Crystal record: ZrSi2N3 (P-3m1)

ZrSi2N3 was built from ZrTi2N3 (P-3m1; itself made from TiN by substitution) by replacing Ti by Si.

Our DFT code relaxed the cell in PBEsol, with our DFT code's soft PAW datasets, plane waves to 420 eV, Gaussian smearing of 0.1 eV. A copy was also relaxed with the machine-learned potential PET-OMat-S.

Computing times, on virtual CPUs of a shared Intel Xeon (Granite Rapids) server
Method | k-points | One run
PBEsol (our DFT code) | 16×16×6 | 25 s on 1 CPU
PET-OMat-S | n/a | under 1 s on 1 CPU
One run is the wall time to compute the 6-atom cell from scratch, at fixed geometry with those k-points, plus any analysis of its bands, orbitals and charges, which differs between methods.

The plasma energy is the unscreened one, from the bands' slopes on the Fermi surface, which was sampled on a fine grid of its own, and not on the k-mesh. It is not the plasmon's energy, which is shifted by transitions between bands. Among metals that have been measured, Drude fits to optical data mostly come within 10% of such values for simple and noble metals. They are up to about 40% lower for transition metals and their compounds, and lower still for strongly correlated ones. The mean over directions is a root mean square, and can be far from the value in any one direction: here the values in the basal plane and along c differ by a factor of up to 6.0. In so anisotropic a metal, the value for the direction that conducts least is rough, and can be off twofold or more. The product ρλ of resistivity and mean free path follows from the Fermi surface alone, which was sampled on a fine grid of its own, and not on the k-mesh. It assumes one mean free path λ for all electrons, and gives neither ρ nor λ by itself. The smaller it is, the less resistivity a thin film's or wire's surfaces add. As a guide to real films it is rough: among metals that have been measured, fits to resistivity against thickness match it for some, and are larger for most, at times tenfold. The mean over directions is a harmonic one, and can be far from the value in any one direction: here the values in the basal plane and along c differ more than tenfold.

data_ZrSi2N3
_symmetry_space_group_name_H-M 'P-3m1'
_symmetry_Int_Tables_number 164
_cell_length_a 2.859
_cell_length_b 2.859
_cell_length_c 7.834
_cell_angle_alpha 90
_cell_angle_beta 90
_cell_angle_gamma 120
loop_
_atom_site_label
_atom_site_fract_x
_atom_site_fract_y
_atom_site_fract_z
N1 0.6667 0.3333 0.2307
N2 0 0 0.5
Si1 0.3333 0.6667 0.3427
Zr1 0 0 0

Method | Formation energy (eV/atom) | Volume per atom (Å³) | Drude plasma energy (mean over directions), in eV | Resistivity times mean free path, ρλ (mean over directions), in 10⁻¹⁶ Ω m²
PBEsol | −0.736 | 9.24 | 5.92 | 10.52
PET-OMat-S | −0.575 | 9.47 | n/a | n/a

It has no band gap in PBEsol, and the states at the Fermi level are mainly Zr d and Si s.

At 0 K, PBEsol in the program VASP finds no imaginary vibration at the zone centre.